Relaxed structures: GaAs

In GaAs, one Ga atom in 18 was replaced by Ni or Ag. All runs used one cell of 36 atoms, in which the atoms and the lattice relaxed.

Ni substituting for Ga in GaAs (P63mc), 1 in 18, spin-polarized, relaxed in r2SCAN:
{"group": "R3m", "cell": {"a": 11.944, "c": 19.68}, "sites": [["As", "3a", 0, 0, 0.0054], ["As", "3a", 0, 0, 0.3468], ["As", "3a", 0, 0, 0.6808], ["As", "9b", 0.2139, 0.1069, 0.8493], ["As", "9b", 0.2218, 0.1109, 0.5135], ["As", "9b", 0.2222, 0.1111, 0.1796], ["As", "18c", 0.0001, 0.3331, 0.6804], ["Ga", "3a", 0, 0, 0.2223], ["Ga", "3a", 0, 0, 0.5562], ["Ga", "9b", 0.2183, 0.1092, 0.0544], ["Ga", "9b", 0.222, 0.111, 0.7245], ["Ga", "9b", 0.2221, 0.4443, 0.0554], ["Ga", "18c", 0.0016, 0.3345, 0.5555], ["Ni", "3a", 0, 0, 0.8862]]}

Ni substituting for Ga in GaAs (P63mc), 1 in 18, spin-polarized, relaxed in PBEsol (doubtful):
{"group": "R3m", "cell": {"a": 11.876, "c": 19.741}, "sites": [["As", "3a", 0, 0, 0.0125], ["As", "3a", 0, 0, 0.34], ["As", "3a", 0, 0, 0.6804], ["As", "9b", 0.2057, 0.1028, 0.1808], ["As", "9b", 0.222, 0.4441, 0.5131], ["As", "9b", 0.2221, 0.4442, 0.1805], ["As", "18c", 0.0013, 0.3338, 0.0134], ["Ga", "3a", 0, 0, 0.5567], ["Ga", "3a", 0, 0, 0.8883], ["Ga", "9b", 0.2174, 0.1087, 0.3895], ["Ga", "9b", 0.2218, 0.1109, 0.0566], ["Ga", "9b", 0.2218, 0.4437, 0.3886], ["Ga", "18c", 0.0043, 0.3368, 0.889], ["Ni", "3a", 0, 0, 0.2239]]}

Ni substituting for Ga in GaAs (P63mc), 1 in 18, spin-polarized, relaxed in r2SCAN+rVV10:
{"group": "R3m", "cell": {"a": 11.897, "c": 19.618}, "sites": [["As", "3a", 0, 0, 0.0141], ["As", "3a", 0, 0, 0.3385], ["As", "3a", 0, 0, 0.6801], ["As", "9b", 0.2139, 0.1069, 0.1827], ["As", "9b", 0.2218, 0.1109, 0.8468], ["As", "9b", 0.2222, 0.1111, 0.5128], ["As", "18c", 0.0001, 0.333, 0.0138], ["Ga", "3a", 0, 0, 0.5557], ["Ga", "3a", 0, 0, 0.8896], ["Ga", "9b", 0.2182, 0.1091, 0.3877], ["Ga", "9b", 0.222, 0.111, 0.0579], ["Ga", "9b", 0.2221, 0.4443, 0.3888], ["Ga", "18c", 0.0015, 0.3345, 0.8889], ["Ni", "3a", 0, 0, 0.2194]]}

Ag substituting for Ga in GaAs (P63mc), 1 in 18, relaxed in r2SCAN:
{"group": "R3m", "cell": {"a": 11.971, "c": 19.877}, "sites": [["Ag", "3a", 0, 0, 0.2233], ["As", "3a", 0, 0, 0.0138], ["As", "3a", 0, 0, 0.3497], ["As", "3a", 0, 0, 0.6802], ["As", "9b", 0.2198, 0.4395, 0.8436], ["As", "9b", 0.2215, 0.443, 0.1816], ["As", "9b", 0.2222, 0.1111, 0.8465], ["As", "18c", 0.0021, 0.335, 0.013], ["Ga", "3a", 0, 0, 0.556], ["Ga", "3a", 0, 0, 0.8895], ["Ga", "9b", 0.2196, 0.1098, 0.3911], ["Ga", "9b", 0.2208, 0.4415, 0.7212], ["Ga", "9b", 0.222, 0.4441, 0.3886], ["Ga", "18c", 0.0021, 0.3344, 0.8891]]}

Ag substituting for Ga in GaAs (P63mc), 1 in 18, relaxed in PBEsol:
{"group": "R3m", "cell": {"a": 11.946, "c": 19.831}, "sites": [["Ag", "3a", 0, 0, 0.2233], ["As", "3a", 0, 0, 0.0139], ["As", "3a", 0, 0, 0.3486], ["As", "3a", 0, 0, 0.6802], ["As", "9b", 0.2207, 0.4414, 0.8438], ["As", "9b", 0.2215, 0.443, 0.1817], ["As", "9b", 0.2222, 0.1111, 0.8465], ["As", "18c", 0.0023, 0.3351, 0.0131], ["Ga", "3a", 0, 0, 0.556], ["Ga", "3a", 0, 0, 0.8895], ["Ga", "9b", 0.2193, 0.1096, 0.3912], ["Ga", "9b", 0.2208, 0.4415, 0.7212], ["Ga", "9b", 0.222, 0.4441, 0.3886], ["Ga", "18c", 0.0024, 0.3345, 0.8891]]}

Ag substituting for Ga in GaAs (P63mc), 1 in 18, relaxed in r2SCAN+rVV10:
{"group": "R3m", "cell": {"a": 11.922, "c": 19.814}, "sites": [["Ag", "3a", 0, 0, 0.2236], ["As", "3a", 0, 0, 0.0137], ["As", "3a", 0, 0, 0.3497], ["As", "3a", 0, 0, 0.6802], ["As", "9b", 0.22, 0.4399, 0.8435], ["As", "9b", 0.2215, 0.443, 0.1816], ["As", "9b", 0.2222, 0.4443, 0.5132], ["As", "18c", 0.0022, 0.3351, 0.013], ["Ga", "3a", 0, 0, 0.556], ["Ga", "3a", 0, 0, 0.8894], ["Ga", "9b", 0.2196, 0.1098, 0.3912], ["Ga", "9b", 0.2208, 0.4416, 0.7211], ["Ga", "9b", 0.222, 0.444, 0.3887], ["Ga", "18c", 0.0023, 0.3346, 0.8892]]}
